Monoclinic CsKBe2Br6 from first principles

CsKBe2Br6 was built from CsBeBr3 (Cmc21) by replacing 50% of the Cs by K in an ordered pattern.

The geometry is from HSE06 (our DFT code, 420 eV cutoff) under symmetry constraints. Single-point runs followed with G0W0@HSE06 (VASP). Values from r2SCAN (our DFT code) follow a separate relaxation.

Computing times, on virtual CPUs of a shared AMD EPYC server
Method | k-points | One run
HSE06 (our DFT code) | 4×4×4 | 1.9 min on 2 CPUs
r2SCAN (our DFT code) | 4×4×4 | 70 s on 1 CPU
LAK (VASP) | 4×4×4 | not given
MS1 (VASP) | 4×4×4 | not given
DD-RSH-CAM (VASP) | 2×2×2 | not given
G0W0@HSE06 (VASP) | 2×2×2 | not given
evGW0@PBEsol (VASP) | 2×2×2 | not given
G0W0+BSE (VASP) | 3×3×3 | not given
One run is the wall time to compute the 10-atom cell from scratch, at fixed geometry with those k-points, plus any analysis of its bands, orbitals and charges, which differs between methods. One run of DD-RSH-CAM (VASP) leaves out the run for its permittivity. The time of a method with +BSE in its name includes its semilocal bands and screening, but not the run whose gap it borrows.

The G0W0@HSE06 gap is rough, as its basis and k-mesh aren't fully converged. The formation energy's elemental references include the Br2 molecule.

The crystal is monoclinic, Cm (No. 8), with a = 14.920 Å, b = 7.479 Å, c = 6.181 Å, β = 90.0°. Its sites are Be 2a (0.5760, 0, 0.087), 2a (0.4278, 0, 0.588); Br 2a (0.5663, 0, 0.455), 2a (0.4383, 0, 0.956), 4b (0.1476, 0.262, 0.002), 4b (0.3604, 0.244, 0.505); K 2a (0.8367, 0, 0.974); Cs 2a (0.1388, 0, 0.499).

Band gap (eV): HSE06 gives 5.53, G0W0@HSE06 gives 7.23, r2SCAN gives 5.08
Formation energy (eV/atom): HSE06 gives −1.533, r2SCAN gives −1.644
Volume per atom (Å³): HSE06 gives 34.49, r2SCAN gives 32.37
Harmonic-mean electron mass (m_e): r2SCAN gives 0.394
Harmonic-mean hole mass (m_e): r2SCAN gives 2.00

In HSE06 the gap is indirect. The self-consistent evGW0@PBEsol in the program VASP gives a band gap of 6.94 eV. LDA in the program Quantum ESPRESSO disagrees on the volume per atom, giving 27.74 Å³. MS1 in the program VASP disagrees on the harmonic-mean hole mass, giving 2.60 m_e. Excitons were added by the Bethe-Salpeter equation (G0W0+BSE, in VASP), on PBEsol bands moved rigidly to the gap of G0W0@HSE06. The equation's k-mesh and limited bands can put its refractive index 5% off, or 10% near the absorption edge. Too narrow a borrowed gap puts the excitons too low by as much, and an index too high. In G0W0+BSE, the mean refractive index at 589 nm is 1.72.

At 0 K, HSE06 finds a vibration that is very soft or unstable, though r2SCAN finds no imaginary vibration at the zone centre.